Relaxed structures: ZrO2

Superlattices of ZrO2 and HfO2 were built with (001) interfaces. Each has n planes of Zr and then n of Hf, and n was varied. Each stands free: its atoms and lattice relaxed, so the two kinds of layer share one in-plane lattice. The two pure crystals are given unstrained, in the same structure.

ZrO2 (P42/nmc), relaxed in r2SCAN (our DFT code):
{"group": "P4_2/nmc", "origin": 2, "cell": {"a": 3.601, "c": 5.228}, "sites": [["O", "4d", 0.25, 0.25, 0.4468], ["Zr", "2a", 0.25, 0.75, 0.25]]}

ZrO2 (P42/nmc), relaxed in rMS-RPBEl (VASP):
{"group": "P4_2/nmc", "origin": 2, "cell": {"a": 3.621, "c": 5.308}, "sites": [["O", "4d", 0.25, 0.25, 0.4398], ["Zr", "2a", 0.25, 0.75, 0.25]]}

HfZrO4 (P-4m2), 1 + 1 superlattice, relaxed in r2SCAN (our DFT code):
{"group": "P-4m2", "cell": {"a": 3.589, "c": 5.215}, "sites": [["Hf", "1d", 0, 0, 0.5], ["O", "2g", 0, 0.5, 0.1979], ["O", "2g", 0, 0.5, 0.6951], ["Zr", "1b", 0.5, 0.5, 0]]}

HfZrO4 (P-4m2), 1 + 1 superlattice, relaxed in PBEsol (our DFT code):
{"group": "P-4m2", "cell": {"a": 3.576, "c": 5.172}, "sites": [["Hf", "1d", 0, 0, 0.5], ["O", "2g", 0, 0.5, 0.2019], ["O", "2g", 0, 0.5, 0.6997], ["Zr", "1b", 0.5, 0.5, 0]]}

HfZrO4 (P-4m2), 1 + 1 superlattice, relaxed in rMS-RPBEl (VASP):
{"group": "P-4m2", "cell": {"a": 3.6, "c": 5.276}, "sites": [["Hf", "1d", 0, 0, 0.5], ["O", "2g", 0, 0.5, 0.1927], ["O", "2g", 0, 0.5, 0.6881], ["Zr", "1b", 0.5, 0.5, 0]]}

HfZrO4 (Pmmn), 2 + 2 superlattice, relaxed in r2SCAN (our DFT code):
{"group": "Pmmn", "origin": 2, "cell": {"a": 3.589, "b": 3.589, "c": 10.43}, "sites": [["Hf", "2a", 0.25, 0.25, 0.1245], ["O", "2b", 0.25, 0.75, 0.0269], ["O", "2b", 0.25, 0.75, 0.2755], ["O", "2b", 0.25, 0.75, 0.5266], ["O", "2b", 0.25, 0.75, 0.778], ["Zr", "2a", 0.25, 0.25, 0.6255]]}

HfZrO4 (Pmmn), 2 + 2 superlattice, relaxed in PBEsol (our DFT code):
{"group": "Pmmn", "origin": 2, "cell": {"a": 3.576, "b": 3.576, "c": 10.343}, "sites": [["Hf", "2a", 0.25, 0.25, 0.1247], ["O", "2b", 0.25, 0.75, 0.0248], ["O", "2b", 0.25, 0.75, 0.2737], ["O", "2b", 0.25, 0.75, 0.5244], ["O", "2b", 0.25, 0.75, 0.7755], ["Zr", "2a", 0.25, 0.25, 0.6253]]}

HfZrO4 (Pmmn), 2 + 2 superlattice, relaxed in rMS-RPBEl (VASP):
{"group": "Pmmn", "origin": 2, "cell": {"a": 3.6, "b": 3.601, "c": 10.552}, "sites": [["Hf", "2a", 0.25, 0.25, 0.124], ["O", "2b", 0.25, 0.75, 0.0298], ["O", "2b", 0.25, 0.75, 0.2776], ["O", "2b", 0.25, 0.75, 0.5298], ["O", "2b", 0.25, 0.75, 0.782], ["Zr", "2a", 0.25, 0.25, 0.626]]}

HfO2 (P42/nmc), relaxed in rMS-RPBEl (VASP):
{"group": "P4_2/nmc", "origin": 2, "cell": {"a": 3.581, "c": 5.244}, "sites": [["Hf", "2a", 0.25, 0.75, 0.25], ["O", "4d", 0.25, 0.25, 0.4409]]}
